Orthorhombic AgCuAu2 from first principles

This crystal was modelled from AgCuZn2 (Pm) by replacing Zn by Au.

r2SCAN: meta-GGA DFT, gave the structure
PBEsol: plane-wave DFT, relaxed for itself

Computing times, on virtual CPUs of a shared AMD EPYC server
Method | k-points | One run
r2SCAN | 14×9×8 | 1.9 min on 1 CPU
PBEsol | 14×9×8 | 62 s on 1 CPU
r2SCAN+rVV10 | 14×9×8 | 60 s on 1 CPU
HSE06 | 11×7×7 | 60 s on 4 CPUs
One run is the wall time to compute the 4-atom cell from scratch, at fixed geometry with those k-points, plus any analysis of its bands, orbitals and charges, which differs between methods.

The plasma energy is the unscreened one, from the bands' slopes on the Fermi surface, which was sampled on a fine grid of its own, and not on the k-mesh. It is not the plasmon's energy, which is shifted by transitions between bands. Among metals that have been measured, Drude fits to optical data mostly come within 10% of such values for simple and noble metals. They are up to about 40% lower for transition metals and their compounds, and lower still for strongly correlated ones. The mean over directions is a root mean square. Spin-orbit coupling can matter with Au: in tests on metals with 5d elements, it lowered the plasma energy by 5% typically and 17% at most. The resistivity is only the part that phonons cause in a perfect, ordered crystal, by the Boltzmann equation with harmonic phonons and no thermal expansion. In tests, half of 74 compounds measured 1.1 to 2 times r2SCAN's value, or 1.2 to 2.1 times PBEsol's, in part from their defects. A quarter measured more, carbides often several times as much, and a few about a third less than was computed. Spin-orbit coupling is left out, and can matter with Au: in tests with Ta, W, Re, Ir and Pt, leaving it out put the resistivity 4 to 36% low. The mean over directions is the inverse of the mean conductivity, and is near a polycrystal's value.

data_AgCuAu2
_symmetry_space_group_name_H-M 'Pmm2'
_symmetry_Int_Tables_number 25
_cell_length_a 2.826
_cell_length_b 4.664
_cell_length_c 4.885
_cell_angle_alpha 90
_cell_angle_beta 90
_cell_angle_gamma 90
loop_
_atom_site_label
_atom_site_fract_x
_atom_site_fract_y
_atom_site_fract_z
Cu1 0 0 0.9992
Au1 0.5 0 0.4965
Au2 0.5 0.5 0.1455
Ag1 0 0.5 0.6574

Method | Formation energy (eV/atom) | Volume per atom (Å³) | Resistivity from phonons at 300 K (mean over directions), in μΩ cm | Drude plasma energy (mean over directions), in eV
r2SCAN | −0.011 | 16.10 | 4.49 | 7.90
PBEsol | −0.005 | 15.62 | 3.67 | 7.75

It has no band gap in r2SCAN. It has none in HSE06 either.

At 0 K, r2SCAN finds no imaginary vibration in a supercell of 180 atoms.